Relaxed structures: NaMoIn2F6

The Na and Mo atoms of NaMoIn2F6 were arranged in different patterns on the sites that they share. All patterns used one cell of 20 atoms with 4 of these sites, and the atoms and the lattice relaxed.

NaMoIn2F6 (I4/mmm), spin-polarized, relaxed in HSE06 (VASP):
{"group": "I4/mmm", "cell": {"a": 6.144, "c": 8.7}, "sites": [["F", "4e", 0, 0, 0.2637], ["F", "8h", 0.2366, 0.2366, 0.5], ["In", "4d", 0, 0.5, 0.25], ["Mo", "2b", 0, 0, 0.5], ["Na", "2a", 0, 0, 0]]}

NaMoIn2F6 (started in I4/mmm), spin-polarized, relaxed in PBEsol (GPAW):
{"group": "Fm-3m", "cell": {"a": 8.561}, "sites": [["F", "24e", 0, 0, 0.2615], ["In", "8c", 0.25, 0.25, 0.25], ["Mo", "4b", 0, 0, 0.5], ["Na", "4a", 0, 0, 0]]}

NaMoIn2F6 (I4/mmm), spin-polarized, relaxed in r2SCAN (VASP):
{"group": "I4/mmm", "cell": {"a": 6.069, "c": 8.585}, "sites": [["F", "4e", 0, 0, 0.2602], ["F", "8h", 0.2399, 0.2399, 0.5], ["In", "4d", 0, 0.5, 0.25], ["Mo", "2b", 0, 0, 0.5], ["Na", "2a", 0, 0, 0]]}

NaMoIn2F6 (P4/mmm), P4/mmm order with 67% unlike pairs, spin-polarized, relaxed in HSE06 (VASP):
{"group": "P4/mmm", "cell": {"a": 6.221, "c": 4.273}, "sites": [["F", "1b", 0, 0, 0.5], ["F", "1d", 0.5, 0.5, 0.5], ["F", "4j", 0.2305, 0.2305, 0], ["In", "2e", 0, 0.5, 0.5], ["Mo", "1a", 0, 0, 0], ["Na", "1c", 0.5, 0.5, 0]]}

NaMoIn2F6 (P4/mmm), P4/mmm order with 67% unlike pairs, spin-polarized, relaxed in PBEsol (GPAW):
{"group": "P4/mmm", "cell": {"a": 6.097, "c": 4.235}, "sites": [["F", "1b", 0, 0, 0.5], ["F", "1d", 0.5, 0.5, 0.5], ["F", "4j", 0.2339, 0.2339, 0], ["In", "2e", 0, 0.5, 0.5], ["Mo", "1a", 0, 0, 0], ["Na", "1c", 0.5, 0.5, 0]]}

NaMoIn2F6 (P4/mmm), P4/mmm order with 67% unlike pairs, spin-polarized, relaxed in r2SCAN (VASP):
{"group": "P4/mmm", "cell": {"a": 6.1, "c": 4.265}, "sites": [["F", "1b", 0, 0, 0.5], ["F", "1d", 0.5, 0.5, 0.5], ["F", "4j", 0.2356, 0.2356, 0], ["In", "2e", 0, 0.5, 0.5], ["Mo", "1a", 0, 0, 0], ["Na", "1c", 0.5, 0.5, 0]]}

NaMoIn2F6 (P4/mmm), P4/mmm order with 33% unlike pairs, spin-polarized, relaxed in HSE06 (VASP):
{"group": "P4/mmm", "cell": {"a": 4.239, "c": 9.054}, "sites": [["F", "2e", 0, 0.5, 0.5], ["F", "2f", 0, 0.5, 0], ["F", "2h", 0.5, 0.5, 0.2763], ["In", "2g", 0, 0, 0.1931], ["Mo", "1d", 0.5, 0.5, 0.5], ["Na", "1c", 0.5, 0.5, 0]]}

NaMoIn2F6 (P4/mmm), P4/mmm order with 33% unlike pairs, spin-polarized, relaxed in PBEsol (GPAW):
{"group": "P4/mmm", "cell": {"a": 4.205, "c": 8.805}, "sites": [["F", "2e", 0, 0.5, 0.5], ["F", "2f", 0, 0.5, 0], ["F", "2h", 0.5, 0.5, 0.2711], ["In", "2g", 0, 0, 0.1938], ["Mo", "1d", 0.5, 0.5, 0.5], ["Na", "1c", 0.5, 0.5, 0]]}

NaMoIn2F6 (P4/mmm), P4/mmm order with 33% unlike pairs, spin-polarized, relaxed in r2SCAN (VASP):
{"group": "P4/mmm", "cell": {"a": 4.223, "c": 8.781}, "sites": [["F", "2e", 0, 0.5, 0.5], ["F", "2f", 0, 0.5, 0], ["F", "2h", 0.5, 0.5, 0.2683], ["In", "2g", 0, 0, 0.1946], ["Mo", "1d", 0.5, 0.5, 0.5], ["Na", "1c", 0.5, 0.5, 0]]}
